Relaxed structures: TaSiC2

A uniaxial stress strained TaSiC2 along [1-100]. Positive strain is tensile. Indices refer to the conventional cell of the ordered crystal (R3m). The atoms and the rest of the lattice relaxed, so that the only stress is the imposed one.

TaSiC2 (R3m), relaxed in r2SCAN (VASP):
{"group": "R3m", "cell": {"a": 3.203, "c": 16.596}, "sites": [["C", "3a", 0, 0, 0.116], ["C", "3a", 0, 0, 0.6333], ["Si", "3a", 0, 0, 0.9985], ["Ta", "3a", 0, 0, 0.5022]]}

TaSiC2 (R3m), -0.8% uniaxial strain along [1-100], relaxed in r2SCAN (VASP):
{"group": "Cm", "cell": {"a": 5.503, "b": 3.209, "c": 5.832, "beta": 108.19}, "sites": [["C", "2a", 0.3675, 0, 0.1001], ["C", "2a", 0.3841, 0.5, 0.6526], ["Si", "2a", 0.0018, 0, 0.0045], ["Ta", "2a", 0.4965, 0, 0.4929]]}

TaSiC2 (R3m), -0.8% uniaxial strain along [1-100], relaxed in PBE (GPAW):
{"group": "Cm", "cell": {"a": 5.522, "b": 3.221, "c": 5.866, "beta": 108.13}, "sites": [["C", "2a", 0.3679, 0, 0.101], ["C", "2a", 0.384, 0.5, 0.6524], ["Si", "2a", 0.0019, 0, 0.0046], ["Ta", "2a", 0.4962, 0, 0.492]]}

TaSiC2 (R3m), -1.6% uniaxial strain along [1-100], relaxed in r2SCAN (VASP):
{"group": "Cm", "cell": {"a": 5.459, "b": 3.216, "c": 5.83, "beta": 107.88}, "sites": [["C", "2a", 0.3685, 0, 0.1], ["C", "2a", 0.3842, 0.5, 0.6531], ["Si", "2a", 0.0021, 0, 0.0044], ["Ta", "2a", 0.4953, 0, 0.4925]]}

TaSiC2 (R3m), -1.6% uniaxial strain along [1-100], relaxed in PBE (GPAW):
{"group": "Cm", "cell": {"a": 5.477, "b": 3.228, "c": 5.864, "beta": 107.81}, "sites": [["C", "2a", 0.3689, 0, 0.101], ["C", "2a", 0.384, 0.5, 0.6529], ["Si", "2a", 0.0022, 0, 0.0045], ["Ta", "2a", 0.4949, 0, 0.4916]]}

TaSiC2 (R3m), -2.4% uniaxial strain along [1-100], relaxed in r2SCAN (VASP):
{"group": "Cm", "cell": {"a": 5.414, "b": 3.224, "c": 5.828, "beta": 107.56}, "sites": [["C", "2a", 0.3694, 0, 0.1], ["C", "2a", 0.3842, 0.5, 0.6536], ["Si", "2a", 0.0024, 0, 0.0043], ["Ta", "2a", 0.494, 0, 0.4921]]}

TaSiC2 (R3m), -2.4% uniaxial strain along [1-100], relaxed in PBE (GPAW):
{"group": "Cm", "cell": {"a": 5.433, "b": 3.236, "c": 5.861, "beta": 107.49}, "sites": [["C", "2a", 0.37, 0, 0.101], ["C", "2a", 0.384, 0.5, 0.6534], ["Si", "2a", 0.0026, 0, 0.0044], ["Ta", "2a", 0.4935, 0, 0.4912]]}

TaSiC2 (R3m), -2.4% uniaxial strain along [1-100], other dimensions held, relaxed in r2SCAN (VASP):
{"group": "Cm", "cell": {"a": 5.414, "b": 3.203, "c": 5.818, "beta": 108.07}, "sites": [["C", "2a", 0.3695, 0, 0.0997], ["C", "2a", 0.3843, 0.5, 0.6541], ["Si", "2a", 0.0023, 0, 0.0044], ["Ta", "2a", 0.4939, 0, 0.4918]]}

TaSiC2 (R3m), -2.4% uniaxial strain along [1-100], other dimensions held, relaxed in PBE (GPAW):
{"group": "Cm", "cell": {"a": 5.433, "b": 3.214, "c": 5.853, "beta": 108.02}, "sites": [["C", "2a", 0.37, 0, 0.1007], ["C", "2a", 0.3842, 0.5, 0.654], ["Si", "2a", 0.0024, 0, 0.0045], ["Ta", "2a", 0.4934, 0, 0.4909]]}
